Relaxed structures: Ta3Al2C

The amount of Cd in Ta3Al2C was varied, by putting it in place of one Al atom in cells of 48 and 24 atoms. In each cell the atoms and the lattice relaxed.

Cd substituting for Al in Ta3Al2C (P4132), 6.25% Cd, relaxed in r2SCAN:
{"group": "R3", "cell": {"a": 9.996, "c": 24.504}, "sites": [["Al", "3a", 0, 0, 0.1604], ["Al", "3a", 0, 0, 0.4646], ["Al", "3a", 0, 0, 0.6603], ["Al", "9b", 0.0456, 0.4518, 0.6129], ["Al", "9b", 0.0472, 0.4531, 0.1133], ["Al", "9b", 0.119, 0.3805, 0.3453], ["Al", "9b", 0.1197, 0.3802, 0.8452], ["C", "3a", 0, 0, 0.3126], ["C", "3a", 0, 0, 0.8128], ["C", "9b", 0.0012, 0.7508, 0.0617], ["C", "9b", 0.0837, 0.667, 0.2288], ["Cd", "3a", 0, 0, 0.9663], ["Ta", "9b", 0.0004, 0.5802, 0.8123], ["Ta", "9b", 0.0052, 0.5832, 0.3125], ["Ta", "9b", 0.056, 0.8627, 0.256], ["Ta", "9b", 0.0564, 0.8634, 0.7561], ["Ta", "9b", 0.1628, 0.494, 0.7307], ["Ta", "9b", 0.164, 0.4968, 0.2291], ["Ta", "9b", 0.1939, 0.1367, 0.3691], ["Ta", "9b", 0.1952, 0.7242, 0.5348]]}

Cd substituting for Al in Ta3Al2C (P4132), 6.25% Cd, relaxed in PBEsol:
{"group": "R3", "cell": {"a": 9.953, "c": 24.401}, "sites": [["Al", "3a", 0, 0, 0.16], ["Al", "3a", 0, 0, 0.4651], ["Al", "3a", 0, 0, 0.6598], ["Al", "9b", 0.0453, 0.4527, 0.6132], ["Al", "9b", 0.0466, 0.4537, 0.1134], ["Al", "9b", 0.1195, 0.3798, 0.3451], ["Al", "9b", 0.1203, 0.3795, 0.8451], ["C", "3a", 0, 0, 0.3126], ["C", "3a", 0, 0, 0.8127], ["C", "9b", 0.0011, 0.7508, 0.0617], ["C", "9b", 0.0837, 0.667, 0.2288], ["Cd", "3a", 0, 0, 0.9664], ["Ta", "9b", 0.0004, 0.5801, 0.8123], ["Ta", "9b", 0.0048, 0.583, 0.3125], ["Ta", "9b", 0.056, 0.8628, 0.256], ["Ta", "9b", 0.0564, 0.8633, 0.756], ["Ta", "9b", 0.1629, 0.4943, 0.7306], ["Ta", "9b", 0.1638, 0.4966, 0.2291], ["Ta", "9b", 0.1938, 0.1367, 0.3692], ["Ta", "9b", 0.1955, 0.7244, 0.5349]]}

Cd substituting for Al in Ta3Al2C (P4132), 12.5% Cd, relaxed in r2SCAN:
{"group": "R3", "cell": {"a": 10.007, "c": 12.28}, "sites": [["Al", "3a", 0, 0, 0.6795], ["Al", "9b", 0.0457, 0.5935, 0.7739], ["Al", "9b", 0.119, 0.7391, 0.3095], ["C", "3a", 0, 0, 0.3744], ["C", "9b", 0.0007, 0.2498, 0.8774], ["Cd", "3a", 0, 0, 0.0675], ["Ta", "9b", 0.0055, 0.4222, 0.3754], ["Ta", "9b", 0.0559, 0.1931, 0.4877], ["Ta", "9b", 0.1633, 0.6689, 0.5387], ["Ta", "9b", 0.1955, 0.4708, 0.9303]]}

Cd substituting for Al in Ta3Al2C (P4132), 12.5% Cd, relaxed in PBEsol:
{"group": "R3", "cell": {"a": 9.964, "c": 12.227}, "sites": [["Al", "3a", 0, 0, 0.6803], ["Al", "9b", 0.0453, 0.5923, 0.7735], ["Al", "9b", 0.1195, 0.7401, 0.3097], ["C", "3a", 0, 0, 0.3745], ["C", "9b", 0.0007, 0.2498, 0.8773], ["Cd", "3a", 0, 0, 0.0671], ["Ta", "9b", 0.0051, 0.4218, 0.3755], ["Ta", "9b", 0.056, 0.1932, 0.4877], ["Ta", "9b", 0.1633, 0.6687, 0.5388], ["Ta", "9b", 0.1956, 0.471, 0.9302]]}

Cd substituting for Al in Ta3Al2C (P4132), 12.5% Cd, relaxed in r2SCAN+rVV10:
{"group": "R3", "cell": {"a": 9.987, "c": 12.254}, "sites": [["Al", "3a", 0, 0, 0.6797], ["Al", "9b", 0.0456, 0.5932, 0.7738], ["Al", "9b", 0.1191, 0.7393, 0.3095], ["C", "3a", 0, 0, 0.3744], ["C", "9b", 0.0007, 0.2498, 0.8774], ["Cd", "3a", 0, 0, 0.0673], ["Ta", "9b", 0.0054, 0.4222, 0.3754], ["Ta", "9b", 0.0559, 0.1931, 0.4878], ["Ta", "9b", 0.1632, 0.6688, 0.5387], ["Ta", "9b", 0.1956, 0.4709, 0.9302]]}
